Relaxed structures: Ge7Si

In Ge7Si, one Si atom in 4 was replaced by P or Mn. All runs used one cell of 32 atoms, in which the atoms and the lattice relaxed.

Ge7Si (P1), relaxed in r2SCAN (VASP):
32
Lattice="5.4101 -1.9981 6.7989 6.612 5.9806 -0.0038 -7.818 1.9936 6.8004" pbc="T T T"
Ge 0.017 0 0.037
Si 0.6 1.995 1.275
Ge 2.965 1.992 1.691
Ge 3.601 3.987 2.961
Ge -0.589 1.993 3.369
Ge 6.024 3.985 3.366
Ge -0.001 0 4.676
Ge 6.612 1.992 4.673
Ge -0.002 3.988 4.674
Ge 2.415 -0.004 5.099
Ge -4.2 1.991 5.1
Ge 2.413 3.984 5.097
Ge 3.009 1.991 6.384
Ge -3.605 3.986 6.385
Ge 9.622 3.983 6.382
Ge 3.008 5.979 6.382
Ge -1.187 -0.002 6.837
Ge 5.426 1.99 6.834
Ge -1.188 3.986 6.835
Si -0.604 1.992 8.074
Si 6.009 3.985 8.072
Si -0.605 5.981 8.073
Ge 1.761 1.99 8.491
Ge 8.374 3.982 8.488
Ge 1.76 5.978 8.489
Ge 2.398 -0.004 9.762
Ge -4.216 1.992 9.763
Ge 2.397 3.985 9.76
Ge -1.793 1.991 10.168
Ge 4.82 3.983 10.166
Ge -1.205 -0.003 11.475
Ge 1.21 3.982 11.897

Ge7Si (P1), relaxed in PBEsol (GPAW):
32
Lattice="5.4191 -2.0037 6.8115 6.6232 5.9919 -0.0055 -7.8339 1.9982 6.8149" pbc="T T T"
Ge 0.017 -0.001 0.035
Si 0.6 1.998 1.276
Ge 2.971 1.995 1.694
Ge 3.606 3.994 2.966
Ge -0.591 1.997 3.376
Ge 6.034 3.992 3.372
Ge -0.002 0 4.685
Ge 6.623 1.995 4.682
Ge -0.003 3.996 4.683
Ge 2.418 -0.005 5.109
Ge -4.208 1.996 5.11
Ge 2.417 3.991 5.107
Ge 3.012 1.994 6.396
Ge -3.615 3.995 6.398
Ge 9.637 3.99 6.393
Ge 3.01 5.991 6.394
Ge -1.19 -0.004 6.848
Ge 5.434 1.992 6.845
Ge -1.192 3.993 6.847
Si -0.608 1.996 8.089
Si 6.017 3.991 8.086
Si -0.609 5.992 8.088
Ge 1.763 1.992 8.507
Ge 8.388 3.988 8.504
Ge 1.762 5.988 8.505
Ge 2.401 -0.005 9.781
Ge -4.226 1.996 9.783
Ge 2.399 3.992 9.779
Ge -1.798 1.994 10.189
Ge 4.827 3.989 10.185
Ge -1.209 -0.003 11.498
Ge 1.209 3.989 11.92

P substituting for Si in Ge7Si (P1), 1 in 4, relaxed in r2SCAN (VASP):
32
Lattice="5.4237 -1.9655 6.7973 6.6438 6.0103 0.0216 -7.8463 2.022 6.8235" pbc="T T T"
Ge 0.017 0.004 0.026
Si 0.599 2.001 1.277
Ge 2.963 2.025 1.708
Ge 3.623 4.017 2.981
Ge -0.6 2.026 3.366
Ge 6.05 4.035 3.39
Ge 0.013 0.031 4.668
Ge 6.654 2.035 4.684
Ge 0.017 3.998 4.703
Ge 2.433 0.03 5.099
Ge -4.218 2.023 5.119
Ge 2.437 4.043 5.121
Ge 3.008 2.034 6.387
Ge -3.625 4.008 6.43
Ge 9.661 4.043 6.408
Ge 3.02 6.041 6.426
Ge 5.433 2.039 6.85
Ge -1.191 4.042 6.869
Ge 5.453 6.027 6.862
P -0.606 2.028 8.103
Si 6.037 4.025 8.116
Si -0.594 6.038 8.125
Ge 1.768 2.049 8.515
Ge 8.405 4.046 8.514
Ge 1.77 6.047 8.532
Ge 2.384 0.031 9.776
Ge -4.235 2.042 9.769
Ge 2.391 4.052 9.803
Ge -1.802 2.054 10.203
Ge 4.827 4.034 10.202
Ge -1.208 0.027 11.48
Ge 1.225 4.059 11.951

P substituting for Si in Ge7Si (P1), 1 in 4, relaxed in PBEsol (GPAW):
32
Lattice="5.4338 -1.9701 6.8077 6.6557 6.0211 0.0211 -7.863 2.028 6.836" pbc="T T T"
Ge 0.016 0.003 0.022
Si 0.599 2.004 1.278
Ge 2.968 2.03 1.71
Ge 3.632 4.025 2.987
Ge -0.602 2.032 3.372
Ge 6.062 4.044 3.4
Ge 0.014 0.035 4.678
Ge 6.667 2.038 4.692
Ge 0.017 4.007 4.714
Ge 2.439 0.03 5.106
Ge -4.229 2.028 5.127
Ge 2.443 4.053 5.13
Ge 3.01 2.038 6.397
Ge -3.633 4.015 6.443
Ge 9.678 4.05 6.418
Ge 3.026 6.056 6.438
Ge -1.191 0.02 6.854
Ge 5.44 2.041 6.858
Ge -1.195 4.047 6.882
P -0.609 2.031 8.116
Si 6.047 4.031 8.129
Si -0.599 6.05 8.139
Ge 1.767 2.053 8.529
Ge 8.42 4.053 8.528
Ge 1.771 6.061 8.547
Ge 2.387 0.032 9.792
Ge -4.243 2.049 9.784
Ge 2.39 4.06 9.819
Ge -1.806 2.059 10.218
Ge 4.831 4.038 10.218
Ge -1.213 0.026 11.495
Ge 1.226 4.066 11.974

Mn substituting for Si in Ge7Si (P1), 1 in 4, spin-polarized, relaxed in r2SCAN (VASP):
32
Lattice="5.3846 -1.9927 6.7919 6.6274 6.0412 -0.0182 -7.8254 1.9855 6.8278" pbc="T T T"
Ge 0.013 0.016 0.055
Si 0.599 2.005 1.287
Ge 2.973 2.011 1.687
Ge 3.606 4.024 2.951
Ge 6.03 4.016 3.347
Ge -0.599 2.002 3.386
Ge -0.041 -0.024 4.687
Ge 6.599 2.011 4.664
Ge -0.018 4.033 4.667
Ge 2.372 0.003 5.107
Ge -4.19 2 5.126
Ge 2.399 4.015 5.082
Ge 3.008 2.013 6.366
Ge -3.575 4.01 6.411
Ge 9.611 4.04 6.367
Ge 3.011 6.014 6.378
Ge 5.419 1.995 6.832
Ge -1.145 4.084 6.846
Ge 5.424 5.968 6.837
Si 5.988 3.994 8.048
Mn -0.657 1.996 8.051
Si -0.604 6.054 8.081
Ge 1.769 2.043 8.475
Ge 8.354 4.037 8.476
Ge 1.762 6.042 8.498
Ge 2.354 0.019 9.754
Ge -4.237 1.996 9.806
Ge 2.399 4.032 9.762
Ge -1.824 1.991 10.213
Ge 4.826 4.054 10.16
Ge -1.231 0.008 11.523
Ge 1.194 4.018 11.903

Mn substituting for Si in Ge7Si (P1), 1 in 4, spin-polarized, relaxed in PBEsol (GPAW):
32
Lattice="5.3776 -2.0026 6.796 6.6158 6.0343 -0.0266 -7.8261 1.9895 6.8387" pbc="T T T"
Ge 0.008 0.018 0.05
Si 0.598 2.007 1.291
Ge 2.975 2.003 1.683
Ge 3.605 4.015 2.949
Ge -0.605 2.009 3.389
Ge 6.028 4.008 3.352
Ge -0.042 -0.014 4.693
Ge 6.589 1.995 4.663
Ge -0.018 4.033 4.677
Ge 2.375 0.002 5.103
Ge -4.193 1.996 5.129
Ge 2.406 4.014 5.087
Ge 2.986 2.009 6.376
Ge -3.577 4.003 6.417
Ge 9.587 4.029 6.361
Ge 3.014 6.019 6.387
Ge 5.402 1.987 6.833
Ge -1.137 4.043 6.871
Ge 5.442 6.001 6.867
Mn -0.692 2.006 8.06
Si 5.978 3.986 8.058
Si -0.614 6.05 8.087
Ge 1.675 2.022 8.459
Ge 8.345 4.022 8.481
Ge 1.753 6.033 8.501
Ge 2.337 0.02 9.757
Ge -4.23 1.995 9.812
Ge 2.362 4.009 9.756
Ge -1.8 1.979 10.186
Ge 4.796 4.031 10.162
Ge -1.245 -0.005 11.528
Ge 1.185 4.005 11.913
